Relaxed structures: MgCd5STe5

In MgCd5STe5, one S atom in 4 was replaced by Cl, Se or Bi. All runs used one cell of 48 atoms, in which the atoms and the lattice relaxed.

MgCd5STe5 (P3m1), relaxed in r2SCAN:
{"group": "P3m1", "cell": {"a": 4.538, "c": 22.303}, "sites": [["Cd", "1a", 0, 0, 0.1632], ["Cd", "1a", 0, 0, 0.509], ["Cd", "1c", "2/3", "1/3", 0.3361], ["Cd", "1c", "2/3", "1/3", 0.6828], ["Cd", "1c", "2/3", "1/3", 0.9903], ["Mg", "1a", 0, 0, 0.8187], ["S", "1c", "2/3", "1/3", 0.7968], ["Te", "1a", 0, 0, 0.2906], ["Te", "1a", 0, 0, 0.6365], ["Te", "1a", 0, 0, 0.9446], ["Te", "1c", "2/3", "1/3", 0.1177], ["Te", "1c", "2/3", "1/3", 0.4636]]}

MgCd5STe5 (P3m1), relaxed in PBEsol:
{"group": "P3m1", "cell": {"a": 4.5, "c": 22.041}, "sites": [["Cd", "1a", 0, 0, 0.491], ["Cd", "1a", 0, 0, 0.8369], ["Cd", "1c", "2/3", "1/3", 0.0097], ["Cd", "1c", "2/3", "1/3", 0.3172], ["Cd", "1c", "2/3", "1/3", 0.6639], ["Mg", "1a", 0, 0, 0.1823], ["S", "1c", "2/3", "1/3", 0.2029], ["Te", "1a", 0, 0, 0.0552], ["Te", "1a", 0, 0, 0.3633], ["Te", "1a", 0, 0, 0.7092], ["Te", "1c", "2/3", "1/3", 0.5362], ["Te", "1c", "2/3", "1/3", 0.8821]]}

Se substituting for S in MgCd5STe5 (P3m1), 1 in 4, relaxed in r2SCAN:
{"group": "P3m1", "cell": {"a": 9.092, "c": 22.334}, "sites": [["Cd", "1a", 0, 0, 0.3364], ["Cd", "1a", 0, 0, 0.6796], ["Cd", "1a", 0, 0, 0.9896], ["Cd", "1c", "2/3", "1/3", 0.1636], ["Cd", "1c", "2/3", "1/3", 0.5094], ["Cd", "3d", 0, 0.5, 0.3357], ["Cd", "3d", 0.0011, 0.5006, 0.6823], ["Cd", "3d", 0.1662, 0.3324, 0.1633], ["Cd", "3d", 0.1672, 0.3344, 0.508], ["Cd", "3d", 0.5003, 0.0005, 0.9914], ["Mg", "1c", "2/3", "1/3", 0.8193], ["Mg", "3d", 0.172, 0.3439, 0.8199], ["S", "3d", 0.0015, 0.5007, 0.7965], ["Se", "1a", 0, 0, 0.7976], ["Te", "1a", 0, 0, 0.1173], ["Te", "1a", 0, 0, 0.4636], ["Te", "1c", "2/3", "1/3", 0.2907], ["Te", "1c", "2/3", "1/3", 0.637], ["Te", "1c", "2/3", "1/3", 0.945], ["Te", "3d", 0.1665, 0.333, 0.2907], ["Te", "3d", 0.1674, 0.3347, 0.6352], ["Te", "3d", 0.1675, 0.335, 0.9457], ["Te", "3d", 0.5001, 0.0001, 0.1185], ["Te", "3d", 0.5005, 0.001, 0.4631]]}

Se substituting for S in MgCd5STe5 (P3m1), 1 in 4, relaxed in PBEsol:
{"group": "P3m1", "cell": {"a": 9.016, "c": 22.073}, "sites": [["Cd", "1a", 0, 0, 0.3364], ["Cd", "1a", 0, 0, 0.6798], ["Cd", "1a", 0, 0, 0.9895], ["Cd", "1c", "2/3", "1/3", 0.1636], ["Cd", "1c", "2/3", "1/3", 0.5092], ["Cd", "3d", 0.0001, 0.5, 0.3356], ["Cd", "3d", 0.001, 0.5005, 0.6822], ["Cd", "3d", 0.1661, 0.3323, 0.1632], ["Cd", "3d", 0.1672, 0.3344, 0.508], ["Cd", "3d", 0.5003, 0.0006, 0.9915], ["Mg", "1c", "2/3", "1/3", 0.8183], ["Mg", "3d", 0.1721, 0.3442, 0.819], ["S", "3d", 0.0008, 0.5004, 0.7967], ["Se", "1a", 0, 0, 0.7983], ["Te", "1a", 0, 0, 0.1173], ["Te", "1a", 0, 0, 0.4638], ["Te", "1c", "2/3", "1/3", 0.2909], ["Te", "1c", "2/3", "1/3", 0.637], ["Te", "1c", "2/3", "1/3", 0.9452], ["Te", "3d", 0.1664, 0.3329, 0.2908], ["Te", "3d", 0.1673, 0.3346, 0.6354], ["Te", "3d", 0.1675, 0.3351, 0.9459], ["Te", "3d", 0.5, 0.0001, 0.1187], ["Te", "3d", 0.5005, 0.0009, 0.4632]]}

Bi substituting for S in MgCd5STe5 (P3m1), 1 in 4, spin-polarized, relaxed in r2SCAN:
{"group": "P3m1", "cell": {"a": 9.146, "c": 22.327}, "sites": [["Bi", "1a", 0, 0, 0.7993], ["Cd", "1a", 0, 0, 0.3367], ["Cd", "1a", 0, 0, 0.666], ["Cd", "1a", 0, 0, 0.9894], ["Cd", "1c", "2/3", "1/3", 0.1636], ["Cd", "1c", "2/3", "1/3", 0.5092], ["Cd", "3d", 0.1658, 0.3316, 0.1634], ["Cd", "3d", 0.1683, 0.3366, 0.5063], ["Cd", "3d", 0.5, 0, 0.3348], ["Cd", "3d", 0.5001, 0.0001, 0.9926], ["Cd", "3d", 0.5006, 0.0012, 0.6835], ["Mg", "1c", "2/3", "1/3", 0.8214], ["Mg", "3d", 0.1803, 0.3605, 0.82], ["S", "3d", 0.0025, 0.5013, 0.7971], ["Te", "1a", 0, 0, 0.1177], ["Te", "1a", 0, 0, 0.4643], ["Te", "1c", "2/3", "1/3", 0.291], ["Te", "1c", "2/3", "1/3", 0.6372], ["Te", "1c", "2/3", "1/3", 0.9469], ["Te", "3d", 0.1662, 0.3323, 0.2912], ["Te", "3d", 0.1682, 0.3364, 0.9473], ["Te", "3d", 0.1707, 0.3414, 0.6339], ["Te", "3d", 0.5, 0, 0.12], ["Te", "3d", 0.5012, 0.0023, 0.4625]]}

Bi substituting for S in MgCd5STe5 (P3m1), 1 in 4, spin-polarized, relaxed in PBEsol:
{"group": "P3m1", "cell": {"a": 9.069, "c": 22.052}, "sites": [["Bi", "1a", 0, 0, 0.8007], ["Cd", "1a", 0, 0, 0.3368], ["Cd", "1a", 0, 0, 0.6685], ["Cd", "1a", 0, 0, 0.9889], ["Cd", "1c", "2/3", "1/3", 0.1635], ["Cd", "1c", "2/3", "1/3", 0.5089], ["Cd", "3d", 0.0001, 0.5001, 0.3347], ["Cd", "3d", 0.1657, 0.3313, 0.1633], ["Cd", "3d", 0.1682, 0.3364, 0.5065], ["Cd", "3d", 0.5001, 0.0002, 0.9925], ["Cd", "3d", 0.5006, 0.0012, 0.6831], ["Mg", "1c", "2/3", "1/3", 0.8202], ["Mg", "3d", 0.1804, 0.3608, 0.8186], ["S", "3d", 0.0008, 0.5004, 0.797], ["Te", "1a", 0, 0, 0.1176], ["Te", "1a", 0, 0, 0.4646], ["Te", "1c", "2/3", "1/3", 0.2912], ["Te", "1c", "2/3", "1/3", 0.637], ["Te", "1c", "2/3", "1/3", 0.9473], ["Te", "3d", 0.0001, 0.5, 0.1202], ["Te", "3d", 0.1661, 0.3322, 0.2913], ["Te", "3d", 0.1683, 0.3365, 0.9473], ["Te", "3d", 0.1703, 0.3405, 0.6343], ["Te", "3d", 0.501, 0.0021, 0.4627]]}
